Crystal record: Sb4Te4Se3S (P1)

Sb4Te4Se3S was modelled from SbTeSe (C2/m) by replacing 25% of the Se by S in an ordered pattern.

Our DFT code relaxed the cell in PBEsol, with our DFT code's soft PAW datasets, plane waves to 420 eV, Gaussian smearing of 0.02 eV. A copy was also relaxed with the machine-learned potential PET-OMAD-S+D3(BJ).

Computing times, on virtual CPUs of a shared AMD EPYC server
Method | k-points | One run
PBEsol (our DFT code) | 4×4×4 | 2.3 min on 1 CPU
PET-OMAD-S+D3(BJ) | n/a | under 1 s on 1 CPU
One run is the wall time to compute the 12-atom cell from scratch, at fixed geometry with those k-points, plus any analysis of its bands, orbitals and charges, which differs between methods.

The formation energy's elemental references include the S8 molecule.

data_Sb4Te4Se3S
_symmetry_space_group_name_H-M 'P1'
_symmetry_Int_Tables_number 1
_cell_length_a 7.285
_cell_length_b 7.588
_cell_length_c 7.819
_cell_angle_alpha 105.67
_cell_angle_beta 101.61
_cell_angle_gamma 116.23
loop_
_atom_site_label
_atom_site_fract_x
_atom_site_fract_y
_atom_site_fract_z
S1 0.9706 0.6885 0.1732
Se1 0.4504 0.1961 0.6774
Se2 0.5475 0.8053 0.324
Se3 0.047 0.3042 0.822
Sb1 0.2276 0.7603 0.005
Sb2 0.725 0.2651 0.5023
Sb3 0.2673 0.737 0.493
Sb4 0.7745 0.2408 0.9992
Te1 0.5904 0.7606 0.8287
Te2 0.0899 0.2552 0.3285
Te3 0.9052 0.7442 0.6749
Te4 0.4045 0.2426 0.1719

At 0 K, PBEsol finds no imaginary vibration at the zone centre.

Property | PBEsol | PET-OMAD-S+D3(BJ)
Formation energy (eV/atom) | −0.120 | −0.149
Volume per atom (Å³) | 28.89 | 26.16
Bulk modulus (GPa) | 21 | 43
Shear modulus (GPa) | 11 | 17
Debye temperature from elasticity (K) | 148 | 178

It has no band gap in PBEsol. r2SCAN in our DFT code has no result, as its relaxation didn't settle in 14 steps. The hybrid HSE06 in the program VASP has no result, as its relaxation didn't settle in 14 steps.